Crystal record: TiTa2MoAl8 (Imm2)

TiTa2MoAl8 was built from TiTa2WAl8 (Imm2; itself made from TiAl2 by substitution) by replacing W by Mo.

VASP relaxed the cell in PBEsol, with PBE PAW potentials (Al, Ti_sv, Mo_sv, Ta_pv), a 450 eV cutoff, Gaussian smearing of 0.1 eV. That geometry also served for r2SCAN+rVV10 (VASP). A copy was also relaxed with the machine-learned potential PET-OMAD-S.

Computing times, on virtual CPUs of a shared server
Method | k-points | One run
PBEsol (VASP) | 8×8×8 | 4.1 min on 2 CPUs
r2SCAN+rVV10 (VASP) | 8×8×8 | 3.4 min on 12 CPUs
PET-OMAD-S | n/a | under 1 s on 1 CPU
One run is the wall time to compute the 12-atom cell from scratch, at fixed geometry with those k-points, plus any analysis of its bands, orbitals and charges, which differs between methods.

The density of states is a broadened average over interpolated bands, and can be 20% or more from the value at the Fermi level itself.

The crystal is orthorhombic (Imm2). Its primitive cell in extended XYZ format, in Å:
12
Lattice="0 -3.9491 0 -3.8712 0 0 1.9356 -1.9746 -12.1758" pbc="T T T"
Al -1.936 -1.975 -2.122
Al -1.936 -1.975 -6.088
Al 0 -3.949 -6.108
Al -1.936 -3.949 -3.899
Al -1.936 -3.949 -8.235
Al -1.936 -3.949 -0.016
Al -1.936 -3.949 -12.168
Al 0 -3.949 -10.106
Ti -1.936 -1.975 -10.3
Ta 0 -1.975 -7.997
Ta 0 -1.975 -4.22
Mo 0 -3.949 -1.795

Property | Method and value
Formation energy (eV/atom) | PBEsol gives −0.258, PET-OMAD-S gives −0.269
Volume per atom (Å³) | PBEsol gives 15.51, PET-OMAD-S gives 15.49
Bulk modulus (GPa) | PET-OMAD-S gives 128
Density of states within 0.4 eV of E_F (states/eV per atom) | PBEsol gives 0.52, r2SCAN+rVV10 gives 0.47

It has no band gap in PBEsol. The force field EAM has no result, as it relaxes the crystal to another structure.

At 0 K, PET-OMAD-S finds it unstable, with imaginary vibration in a supercell of 48 atoms (down to 95i cm⁻¹).